Hexagonal ZrMoCN from first principles

The starting structure is that of TaN (P-62m), with half of the N replaced by C and Ta replaced by equal parts of Zr and Mo in one ordered arrangement.

We optimised the atoms and lattice with plane-wave r2SCAN in our DFT code, keeping the symmetry. We then ran the hybrid HSE06 (our DFT code) on the result. For comparison we relaxed it with PBEsol (our DFT code).

Computing times, on virtual CPUs of a shared AMD EPYC server
Method | k-points | One run
r2SCAN (our DFT code) | 7×7×5 | 48 s on 1 CPU
r2SCAN (VASP) | 7×7×5 | not given
PBEsol (our DFT code) | 7×7×5 | 33 s on 1 CPU
r2SCAN+SOC (our DFT code) | 7×7×5 | 2 min on 1 CPU
HSE06 (our DFT code) | 7×7×5 | 54 s on 6 CPUs
One run is the wall time to compute the 12-atom cell from scratch, at fixed geometry with those k-points, plus any analysis of its bands, orbitals and charges, which differs between methods.

The formation energy's elemental references include diamond-cubic C. HSE06 tends to make a metal's bands too wide and its moments too large, so a GGA is often nearer to measurement. The density of states is a broadened average over interpolated bands, and can be 20% or more from the value at the Fermi level itself.

The crystal is hexagonal (P-6). Its primitive cell in fractional coordinates:
a, b, c = 5.345, 5.345, 5.901 Å; α, β, γ = 90°, 90°, 120°
C 0.4272 0.0175 0
C 0.5903 0.5728 0
C 0.9825 0.4097 0
N 0.38 0.0183 0.5
N 0.6383 0.62 0.5
N 0.9817 0.3617 0.5
Zr 0 0 0
Zr 0.3333 0.6667 0.2522
Zr 0.3333 0.6667 0.7478
Mo 0.6667 0.3333 0.2406
Mo 0 0 0.5
Mo 0.6667 0.3333 0.7594

Property | r2SCAN | HSE06 | PBEsol
Formation energy (eV/atom) | −0.609 | n/a | −0.586
Volume per atom (Å³) | 12.17 | n/a | 11.89
Bulk modulus (GPa) | n/a | n/a | 253
Density of states within 0.4 eV of E_F (states/eV per atom) | 0.44 | 0.36 | 0.47
Shear modulus (GPa) | n/a | n/a | 107

It has no band gap in r2SCAN, and the states at the Fermi level are mainly Mo d and Zr d. It has none in HSE06 either. The machine-learned potential MACE-MPA-0 disagrees on the shear modulus, giving 62 GPa.

At 0 K, PBEsol finds an imaginary vibration in a supercell of 96 atoms, which may only come from too few k-points.